Relaxed structures: ZnO

A uniaxial stress strained ZnO along [111]. Positive strain is tensile. The atoms and the rest of the lattice relaxed, so that the only stress is the imposed one.

ZnO (Fm-3m), relaxed in PBEsol+D4 (our DFT code):
{"group": "Fm-3m", "cell": {"a": 4.245}, "sites": [["O", "4b", 0, 0, 0.5], ["Zn", "4a", 0, 0, 0]]}

ZnO (Fm-3m), relaxed in vdW-DF-cx (SIESTA):
{"group": "Fm-3m", "cell": {"a": 4.29}, "sites": [["O", "4b", 0, 0, 0.5], ["Zn", "4a", 0, 0, 0]]}

ZnO (Fm-3m), -0.5% uniaxial strain along [111], relaxed in r2SCAN (our DFT code):
{"group": "R-3m", "cell": {"a": 3.022, "c": 7.355}, "sites": [["O", "3b", 0, 0, 0.5], ["Zn", "3a", 0, 0, 0]]}

ZnO (Fm-3m), -0.5% uniaxial strain along [111], relaxed in PBEsol+D4 (our DFT code):
{"group": "R-3m", "cell": {"a": 3.006, "c": 7.316}, "sites": [["O", "3b", 0, 0, 0.5], ["Zn", "3a", 0, 0, 0]]}

ZnO (Fm-3m), -0.5% uniaxial strain along [111], relaxed in r2SCAN+D4 (our DFT code):
{"group": "R-3m", "cell": {"a": 3.013, "c": 7.333}, "sites": [["O", "3b", 0, 0, 0.5], ["Zn", "3a", 0, 0, 0]]}

ZnO (Fm-3m), -0.5% uniaxial strain along [111], relaxed in vdW-DF-cx (SIESTA):
{"group": "R-3m", "cell": {"a": 3.037, "c": 7.394}, "sites": [["O", "3b", 0, 0, 0.5], ["Zn", "3a", 0, 0, 0]]}

ZnO (Fm-3m), -1% uniaxial strain along [111], relaxed in r2SCAN (our DFT code):
{"group": "R-3m", "cell": {"a": 3.026, "c": 7.318}, "sites": [["O", "3b", 0, 0, 0.5], ["Zn", "3a", 0, 0, 0]]}

ZnO (Fm-3m), -1% uniaxial strain along [111], relaxed in PBEsol+D4 (our DFT code):
{"group": "R-3m", "cell": {"a": 3.011, "c": 7.279}, "sites": [["O", "3b", 0, 0, 0.5], ["Zn", "3a", 0, 0, 0]]}

ZnO (Fm-3m), -1% uniaxial strain along [111], relaxed in r2SCAN+D4 (our DFT code):
{"group": "R-3m", "cell": {"a": 3.018, "c": 7.296}, "sites": [["O", "3b", 0, 0, 0.5], ["Zn", "3a", 0, 0, 0]]}

ZnO (Fm-3m), -1% uniaxial strain along [111], relaxed in vdW-DF-cx (SIESTA):
{"group": "R-3m", "cell": {"a": 3.04, "c": 7.356}, "sites": [["O", "3b", 0, 0, 0.5], ["Zn", "3a", 0, 0, 0]]}

ZnO (Fm-3m), -1.5% uniaxial strain along [111], relaxed in r2SCAN (our DFT code):
{"group": "R-3m", "cell": {"a": 3.031, "c": 7.281}, "sites": [["O", "3b", 0, 0, 0.5], ["Zn", "3a", 0, 0, 0]]}

ZnO (Fm-3m), -1.5% uniaxial strain along [111], relaxed in PBEsol+D4 (our DFT code):
{"group": "R-3m", "cell": {"a": 3.016, "c": 7.242}, "sites": [["O", "3b", 0, 0, 0.5], ["Zn", "3a", 0, 0, 0]]}

ZnO (Fm-3m), -1.5% uniaxial strain along [111], relaxed in r2SCAN+D4 (our DFT code):
{"group": "R-3m", "cell": {"a": 3.022, "c": 7.259}, "sites": [["O", "3b", 0, 0, 0.5], ["Zn", "3a", 0, 0, 0]]}

ZnO (Fm-3m), -1.5% uniaxial strain along [111], relaxed in vdW-DF-cx (SIESTA):
{"group": "R-3m", "cell": {"a": 3.043, "c": 7.319}, "sites": [["O", "3b", 0, 0, 0.5], ["Zn", "3a", 0, 0, 0]]}

ZnO (Fm-3m), -1.5% uniaxial strain along [111], other dimensions held, relaxed in r2SCAN (our DFT code):
{"group": "R-3m", "cell": {"a": 3.018, "c": 7.281}, "sites": [["O", "3b", 0, 0, 0.5], ["Zn", "3a", 0, 0, 0]]}

ZnO (Fm-3m), -1.5% uniaxial strain along [111], other dimensions held, relaxed in PBEsol+D4 (our DFT code):
{"group": "R-3m", "cell": {"a": 3.002, "c": 7.242}, "sites": [["O", "3b", 0, 0, 0.5], ["Zn", "3a", 0, 0, 0]]}

ZnO (Fm-3m), -1.5% uniaxial strain along [111], other dimensions held, relaxed in r2SCAN+D4 (our DFT code):
{"group": "R-3m", "cell": {"a": 3.009, "c": 7.259}, "sites": [["O", "3b", 0, 0, 0.5], ["Zn", "3a", 0, 0, 0]]}

ZnO (Fm-3m), -1.5% uniaxial strain along [111], other dimensions held, relaxed in vdW-DF-cx (SIESTA):
{"group": "R-3m", "cell": {"a": 3.034, "c": 7.319}, "sites": [["O", "3b", 0, 0, 0.5], ["Zn", "3a", 0, 0, 0]]}
